Monoclinic TaZrTe4 from first principles

This crystal was modelled from TaPtSe4 (P2/m; itself made from PtSe2 by substitution) by replacing Se by Te, then replacing Pt by Zr.

Method
Structure relaxed by PBE+D3(BJ) in the program VASP.

Computing times, on virtual CPUs of a shared server
Method | k-points | One run
PBE+D3(BJ) (VASP) | 7×10×5 | 4.8 min on 1 CPU
One run is the wall time to compute the 6-atom cell from scratch, at fixed geometry with those k-points, plus any analysis of its bands, orbitals and charges, which differs between methods.

The density of states is a broadened average over interpolated bands, and can be 20% or more from the value at the Fermi level itself.

Properties
Property | PBE+D3(BJ)
Formation energy (eV/atom) | −0.590
Volume per atom (Å³) | 26.67
Density of states at E_F (states/eV per atom) | 0.54

It has no band gap in PBE+D3(BJ), and the states at the Fermi level are mainly Ta d, Te p and Zr d.

Structure
{"space_group": "P2/m (No. 10)", "abc_angstrom": [6.502, 3.751, 6.562], "angles": [90, 90.11, 90], "sites": [["Te", "2n", 0.1604, 0.5, 0.2758], ["Te", "2m", 0.6743, 0, 0.2816], ["Ta", "1a", 0, 0, 0], ["Zr", "1e", 0.5, 0.5, 0]]}